Relaxed structures: SnSiGe2

In SnSiGe2, one Si atom in 8 (site 1 of 2) was replaced by Al, Ga or Pb. All runs used one cell of 32 atoms, in which the atoms and the lattice relaxed.

SnSiGe2 (P-4m2), relaxed in r2SCAN (our DFT code):
{"group": "P-4m2", "cell": {"a": 4.118, "c": 23.426}, "sites": [["Ge", "1b", 0.5, 0.5, 0], ["Ge", "1c", 0.5, 0.5, 0.5], ["Ge", "2e", 0, 0, 0.1139], ["Ge", "2e", 0, 0, 0.3639], ["Ge", "2f", 0.5, 0.5, 0.2274], ["Si", "2g", 0, 0.5, 0.1711], ["Si", "2g", 0, 0.5, 0.943], ["Sn", "2g", 0, 0.5, 0.432], ["Sn", "2g", 0, 0.5, 0.7039]]}

SnSiGe2 (P-4m2), relaxed in PBEsol (our DFT code):
{"group": "P-4m2", "cell": {"a": 4.114, "c": 23.315}, "sites": [["Ge", "1b", 0.5, 0.5, 0], ["Ge", "1c", 0.5, 0.5, 0.5], ["Ge", "2e", 0, 0, 0.113], ["Ge", "2e", 0, 0, 0.3631], ["Ge", "2f", 0.5, 0.5, 0.226], ["Si", "2g", 0, 0.5, 0.1699], ["Si", "2g", 0, 0.5, 0.9435], ["Sn", "2g", 0, 0.5, 0.4316], ["Sn", "2g", 0, 0.5, 0.705]]}

SnSiGe2 (P-4m2), relaxed in r2SCANh (our DFT code):
{"group": "P-4m2", "cell": {"a": 4.105, "c": 23.384}, "sites": [["Ge", "1b", 0.5, 0.5, 0], ["Ge", "1c", 0.5, 0.5, 0.5], ["Ge", "2e", 0, 0, 0.1144], ["Ge", "2e", 0, 0, 0.3643], ["Ge", "2f", 0.5, 0.5, 0.2281], ["Si", "2g", 0, 0.5, 0.1716], ["Si", "2g", 0, 0.5, 0.9428], ["Sn", "2g", 0, 0.5, 0.4322], ["Sn", "2g", 0, 0.5, 0.7034]]}

SnSiGe2 (P-4m2), relaxed in LDA (CP2K):
{"group": "P-4m2", "cell": {"a": 4.061, "c": 22.991}, "sites": [["Ge", "1b", 0.5, 0.5, 0], ["Ge", "1c", 0.5, 0.5, 0.5], ["Ge", "2e", 0, 0, 0.1142], ["Ge", "2e", 0, 0, 0.3644], ["Ge", "2f", 0.5, 0.5, 0.2284], ["Si", "2g", 0, 0.5, 0.1717], ["Si", "2g", 0, 0.5, 0.9428], ["Sn", "2g", 0, 0.5, 0.4322], ["Sn", "2g", 0, 0.5, 0.7033]]}

Al substituting for Si (site 1 of 2) in SnSiGe2 (P-4m2), 1 in 8, relaxed in r2SCAN (our DFT code):
32
Lattice="-4.136 4.1199 0 -4.136 -4.1199 0 4.136 0 23.4729" pbc="T T T"
Ge -6.204 -2.026 0.011
Ge -6.204 2.026 0.011
Si -4.136 -2.06 1.336
Si -4.136 2.06 1.336
Ge -4.115 0 2.672
Ge -0.021 0 2.672
Si -6.204 0 3.992
Si -2.068 0 4.025
Ge -2.068 -2.068 5.33
Ge -2.068 2.068 5.33
Sn -4.136 -2.06 6.939
Sn -4.136 2.06 6.939
Ge -4.128 0 8.536
Ge -0.008 0 8.536
Sn -6.204 0 10.116
Sn -2.068 0 10.136
Ge -2.068 -2.068 11.733
Ge -2.068 2.068 11.733
Sn 0 -2.06 13.321
Sn 0 2.06 13.321
Ge -4.118 0 14.936
Ge -0.018 0 14.936
Sn 2.068 0 16.49
Sn -2.068 0 16.55
Ge -2.068 -2.091 18.154
Ge -2.068 2.091 18.154
Si 0 -2.06 19.468
Si 0 2.06 19.468
Ge -4.1 0 20.814
Ge -0.036 0 20.814
Si -2.068 0 22.143
Al 2.068 0 22.142

Al substituting for Si (site 1 of 2) in SnSiGe2 (P-4m2), 1 in 8, relaxed in PBEsol (our DFT code):
32
Lattice="-4.1307 4.1128 0 -4.1307 -4.1128 0 4.1307 0 23.414" pbc="T T T"
Ge -6.196 -2.022 0.012
Ge -6.196 2.022 0.012
Si -4.131 -2.056 1.33
Si -4.131 2.056 1.33
Ge -4.108 0 2.659
Ge -0.023 0 2.659
Si -6.196 0 3.968
Si -2.065 0 4.009
Ge -2.065 -2.067 5.306
Ge -2.065 2.067 5.306
Sn -4.131 -2.056 6.912
Sn -4.131 2.056 6.912
Ge -4.119 0 8.509
Ge -0.011 0 8.509
Sn -6.196 0 10.082
Sn -2.065 0 10.112
Ge -2.065 -2.069 11.704
Ge -2.065 2.069 11.704
Sn 0 -2.056 13.291
Sn 0 2.056 13.291
Ge -4.107 0 14.906
Ge -0.023 0 14.906
Sn -2.065 0 16.526
Sn 2.065 0 16.451
Ge -2.065 -2.093 18.119
Ge -2.065 2.093 18.119
Si 0 -2.056 19.428
Si 0 2.056 19.428
Ge -4.093 0 20.766
Ge -0.038 0 20.766
Si -2.065 0 22.091
Al 2.065 0 22.088

Al substituting for Si (site 1 of 2) in SnSiGe2 (P-4m2), 1 in 8, relaxed in LDA (CP2K):
32
Lattice="-4.0773 4.0636 0 -4.0773 -4.0636 0 4.0773 0 23.0639" pbc="T T T"
Ge -6.116 -2 0.009
Ge -6.116 2 0.009
Si -4.077 -2.032 1.32
Si -4.077 2.032 1.32
Ge -4.056 0 2.64
Ge -0.022 0 2.64
Si -6.116 0 3.943
Si -2.039 0 3.979
Ge -2.039 -2.041 5.27
Ge -2.039 2.041 5.27
Sn -4.077 -2.032 6.842
Sn -4.077 2.032 6.842
Ge -4.069 0 8.403
Ge -0.008 0 8.403
Sn -6.116 0 9.948
Sn -2.039 0 9.969
Ge -2.039 -2.04 11.528
Ge -2.039 2.04 11.528
Sn 0 -2.032 13.082
Sn 0 2.032 13.082
Ge -4.06 0 14.659
Ge -0.017 0 14.659
Sn -2.039 0 16.24
Sn 2.039 0 16.181
Ge -2.039 -2.062 17.805
Ge -2.039 2.062 17.805
Si 0 -2.032 19.107
Si 0 2.032 19.107
Ge -4.045 0 20.437
Ge -0.033 0 20.437
Si -2.039 0 21.749
Al 2.039 0 21.748

Ga substituting for Si (site 1 of 2) in SnSiGe2 (P-4m2), 1 in 8, relaxed in r2SCAN (our DFT code):
32
Lattice="-4.1322 4.1174 0 -4.1322 -4.1174 0 4.1322 0 23.4533" pbc="T T T"
Ge -6.198 -2.038 -0.002
Ge -6.198 2.038 -0.002
Si -4.132 -2.059 1.325
Si -4.132 2.059 1.325
Ge -4.115 0 2.66
Ge -0.017 0 2.66
Si -6.198 0 3.985
Si -2.066 0 4.012
Ge -2.066 -2.065 5.32
Ge -2.066 2.065 5.32
Sn -4.132 -2.059 6.931
Sn -4.132 2.059 6.931
Ge -4.126 0 8.527
Ge -0.006 0 8.527
Sn -6.198 0 10.11
Sn -2.066 0 10.127
Ge -2.066 -2.066 11.725
Ge -2.066 2.066 11.725
Sn 0 -2.059 13.314
Sn 0 2.059 13.314
Ge -4.118 0 14.928
Ge -0.014 0 14.928
Sn -2.066 0 16.539
Sn 2.066 0 16.489
Ge -2.066 -2.084 18.148
Ge -2.066 2.084 18.148
Si 0 -2.059 19.462
Si 0 2.059 19.462
Ge -4.11 0 20.808
Ge -0.022 0 20.808
Si -2.066 0 22.124
Ga 2.066 0 22.123

Ga substituting for Si (site 1 of 2) in SnSiGe2 (P-4m2), 1 in 8, relaxed in PBEsol (our DFT code):
32
Lattice="-4.1274 4.1091 0 -4.1274 -4.1091 0 4.1274 0 23.3974" pbc="T T T"
Ge -6.191 -2.035 -0.002
Ge -6.191 2.035 -0.002
Si -4.127 -2.055 1.318
Si -4.127 2.055 1.318
Ge -4.109 0 2.648
Ge -0.018 0 2.648
Si -6.191 0 3.962
Si -2.064 0 3.995
Ge -2.064 -2.063 5.297
Ge -2.064 2.063 5.297
Sn -4.127 -2.055 6.904
Sn -4.127 2.055 6.904
Ge -4.118 0 8.501
Ge -0.009 0 8.501
Sn -6.191 0 10.077
Sn -2.064 0 10.102
Ge -2.064 -2.065 11.698
Ge -2.064 2.065 11.698
Sn 0 -2.055 13.284
Sn 0 2.055 13.284
Ge -4.109 0 14.9
Ge -0.018 0 14.9
Sn -2.064 0 16.514
Sn 2.064 0 16.453
Ge -2.064 -2.084 18.116
Ge -2.064 2.084 18.116
Si 0 -2.055 19.424
Si 0 2.055 19.424
Ge -4.106 0 20.765
Ge -0.021 0 20.765
Si -2.064 0 22.074
Ga 2.064 0 22.073

Ga substituting for Si (site 1 of 2) in SnSiGe2 (P-4m2), 1 in 8, relaxed in LDA (CP2K):
32
Lattice="-4.0739 4.06 0 -4.0739 -4.06 0 4.0739 0 23.0477" pbc="T T T"
Si -4.074 -2.03 1.308
Si -4.074 2.03 1.308
Ge -4.057 0 2.629
Ge -0.017 0 2.629
Si -6.111 0 3.936
Si -2.037 0 3.966
Ge -2.037 -2.037 5.261
Ge -2.037 2.037 5.261
Sn -4.074 -2.03 6.834
Sn -4.074 2.03 6.834
Ge -4.067 0 8.395
Ge -0.007 0 8.395
Sn -6.111 0 9.943
Sn -2.037 0 9.961
Ge -2.037 -2.037 11.522
Ge -2.037 2.037 11.522
Sn 0 -2.03 13.076
Sn 0 2.03 13.076
Ge -4.06 0 14.654
Ge -0.014 0 14.654
Sn -2.037 0 16.23
Sn 2.037 0 16.182
Ge -2.037 -2.054 17.802
Ge -2.037 2.054 17.802
Si 0 -2.03 19.103
Si 0 2.03 19.103
Ge -4.056 0 20.435
Ge -0.018 0 20.435
Si -2.037 0 21.732
Ga 2.037 0 21.733
Ge -2.037 -2.012 23.044
Ge -2.037 2.012 23.044

Pb substituting for Si (site 1 of 2) in SnSiGe2 (P-4m2), 1 in 8, relaxed in r2SCAN (our DFT code):
32
Lattice="-4.1536 4.1527 0 -4.1536 -4.1527 0 4.1536 0 23.5687" pbc="T T T"
Ge -6.23 -1.929 0.137
Ge -6.23 1.929 0.137
Si -4.154 -2.076 1.451
Si -4.154 2.076 1.451
Ge -4.115 0 2.781
Ge -0.039 0 2.781
Si -6.23 0 4.08
Si -2.077 0 4.144
Ge -2.077 -2.092 5.425
Ge -2.077 2.092 5.425
Sn -4.154 -2.076 7.022
Sn -4.154 2.076 7.022
Ge -4.139 0 8.601
Ge -0.014 0 8.601
Sn -6.23 0 10.164
Sn -2.077 0 10.203
Ge -2.077 -2.093 11.766
Ge -2.077 2.093 11.766
Sn 0 -2.076 13.349
Sn 0 2.076 13.349
Ge -4.12 0 14.932
Ge -0.034 0 14.932
Sn 2.077 0 16.454
Sn -2.077 0 16.567
Ge -2.077 -2.132 18.108
Ge -2.077 2.132 18.108
Si 0 -2.076 19.424
Si 0 2.076 19.424
Ge -3.999 0 20.741
Ge -0.154 0 20.741
Si -2.077 0 22.227
Pb 2.077 0 22.218

Pb substituting for Si (site 1 of 2) in SnSiGe2 (P-4m2), 1 in 8, relaxed in PBEsol (our DFT code):
32
Lattice="-4.1505 4.1472 0 -4.1505 -4.1472 0 4.1505 0 23.48" pbc="T T T"
Ge -6.226 -1.92 0.152
Ge -6.226 1.92 0.152
Si -4.151 -2.074 1.445
Si -4.151 2.074 1.445
Ge -4.108 0 2.763
Ge -0.043 0 2.763
Si -6.226 0 4.037
Si -2.075 0 4.119
Ge -2.075 -2.093 5.378
Ge -2.075 2.093 5.378
Sn -4.151 -2.074 6.973
Sn -4.151 2.074 6.973
Ge -4.13 0 8.552
Ge -0.02 0 8.552
Sn -6.226 0 10.108
Sn -2.075 0 10.162
Ge -2.075 -2.096 11.718
Ge -2.075 2.096 11.718
Sn 0 -2.074 13.302
Sn 0 2.074 13.302
Ge -4.109 0 14.886
Ge -0.041 0 14.886
Sn 2.075 0 16.396
Sn -2.075 0 16.531
Ge -2.075 -2.136 18.06
Ge -2.075 2.136 18.06
Si 0 -2.074 19.368
Si 0 2.074 19.368
Ge -3.994 0 20.676
Ge -0.157 0 20.676
Pb 2.075 0 22.15
Si -2.075 0 22.154

Pb substituting for Si (site 1 of 2) in SnSiGe2 (P-4m2), 1 in 8, relaxed in r2SCANh (our DFT code):
32
Lattice="-4.1403 4.1399 0 -4.1403 -4.1399 0 4.1403 0 23.5147" pbc="T T T"
Ge -6.21 -1.926 0.133
Ge -6.21 1.926 0.133
Si -4.14 -2.07 1.448
Si -4.14 2.07 1.448
Ge -4.102 0 2.778
Ge -0.038 0 2.778
Si -6.21 0 4.077
Si -2.07 0 4.138
Ge -2.07 -2.085 5.421
Ge -2.07 2.085 5.421
Sn -4.14 -2.07 7.012
Sn -4.14 2.07 7.012
Ge -4.128 0 8.586
Ge -0.013 0 8.586
Sn -6.21 0 10.146
Sn -2.07 0 10.18
Ge -2.07 -2.084 11.74
Ge -2.07 2.084 11.74
Sn 0 -2.07 13.317
Sn 0 2.07 13.317
Ge -4.109 0 14.894
Ge -0.031 0 14.894
Sn 2.07 0 16.415
Sn -2.07 0 16.521
Ge -2.07 -2.123 18.059
Ge -2.07 2.123 18.059
Si 0 -2.07 19.374
Si 0 2.07 19.374
Ge -3.99 0 20.691
Ge -0.15 0 20.691
Si -2.07 0 22.173
Pb 2.07 0 22.164

Pb substituting for Si (site 1 of 2) in SnSiGe2 (P-4m2), 1 in 8, relaxed in LDA (CP2K):
32
Lattice="-4.092 4.0895 0 -4.092 -4.0895 0 4.092 0 23.1292" pbc="T T T"
Ge -6.138 -1.913 0.13
Ge -6.138 1.913 0.13
Si -4.092 -2.045 1.422
Si -4.092 2.045 1.422
Ge -4.055 0 2.733
Ge -0.037 0 2.733
Si -6.138 0 4.009
Si -2.046 0 4.075
Ge -2.046 -2.06 5.337
Ge -2.046 2.06 5.337
Sn -4.092 -2.045 6.898
Sn -4.092 2.045 6.898
Ge -4.078 0 8.445
Ge -0.014 0 8.445
Sn -6.138 0 9.976
Sn -2.046 0 10.013
Ge -2.046 -2.06 11.546
Ge -2.046 2.06 11.546
Sn 0 -2.045 13.096
Sn 0 2.045 13.096
Ge -4.063 0 14.647
Ge -0.029 0 14.647
Sn 2.046 0 16.143
Sn -2.046 0 16.244
Ge -2.046 -2.094 17.756
Ge -2.046 2.094 17.756
Si 0 -2.045 19.058
Si 0 2.045 19.058
Ge -3.958 0 20.362
Ge -0.134 0 20.362
Si -2.046 0 21.811
Pb 2.046 0 21.808
